Relaxed structures: In4Se3S

The amount of Pb in In4Se3S was varied, by putting it in place of one In atom (site 4 of 4) in cells of 32 and 16 atoms. In each cell the atoms and the lattice relaxed.

In4Se3S (C2/m), relaxed in PBE+D3(BJ) (VASP):
{"group": "C2/m", "cell": {"a": 33.98, "b": 3.995, "c": 6.917, "beta": 101.44}, "sites": [["In", "4i", 0.0844, 0.5, 0.9172], ["In", "4i", 0.0848, 0, 0.415], ["In", "4i", 0.1682, 0.5, 0.0026], ["In", "4i", 0.1688, 0, 0.4945], ["S", "4i", 0.2029, 0.5, 0.3653], ["Se", "4i", 0.045, 0.5, 0.2118], ["Se", "4i", 0.0455, 0, 0.7106], ["Se", "4i", 0.2071, 0, 0.8694]]}

Pb substituting for In (site 4 of 4) in In4Se3S (C2/m), 6.25% Pb, spin-polarized, relaxed in PBE+D3(BJ) (VASP):
32
Lattice="-1.3444 -4.0159 6.8375 1.3471 -4.0124 -6.8349 17.0033 2.0015 -0.0717" pbc="T T T"
Se 16.465 -1.922 -4.855
S 7.735 -2.012 -4.381
In 3.658 -4.013 -4.011
In 6.408 -4.014 -3.494
In 11.913 -2.003 -3.437
In 14.667 -2.005 -2.889
S 10.617 -4.022 -2.527
Se 1.945 -4.019 -1.975
Se 15.828 0.001 -1.578
Se 15.729 -4.017 -1.514
Se 7.2 -4.013 -0.947
Se 7.209 -0.002 -0.939
In 2.986 -6.024 -0.574
In 2.978 -2.008 -0.579
In 11.266 -4.02 -0.054
Pb 11.276 -0.008 -0.072
In 5.722 -6.024 -0.011
In 5.715 -2.007 -0.014
In 14.01 -4.018 0.514
In 14.285 0.006 0.577
Se 9.704 -5.948 0.894
Se 9.699 -2.097 0.894
Se 1.254 -6.022 1.442
Se 1.252 -2.014 1.445
Se 15.113 -2.087 1.974
S 6.387 -2.004 2.454
In 2.322 -4.02 2.829
In 5.077 -4.017 3.347
In 10.566 -2.026 3.399
In 13.32 -2.014 3.943
S 9.19 -4.023 4.177
Se 0.6 -4.014 4.859

Pb substituting for In (site 4 of 4) in In4Se3S (C2/m), 12.5% Pb, relaxed in PBE+D3(BJ) (VASP):
16
Lattice="0 4.0125 0 -1.3214 0 6.8841 17.054 -2.0062 -0.0017" pbc="T T T"
In 14.236 0 0.785
Se 9.643 2.006 0.958
Se 1.281 2.006 1.459
Se 15.268 2.006 2.2
S 6.396 2.006 2.451
In 2.332 0 2.858
In 5.088 0 3.359
In 10.646 2.006 3.399
In 13.375 2.006 4.081
S 9.269 0 4.157
Se 0.628 0 4.909
Se 14.44 0 5.464
Se 5.897 0 5.907
In 1.675 2.006 6.308
Pb 9.946 0 6.791
In 4.417 2.006 6.86
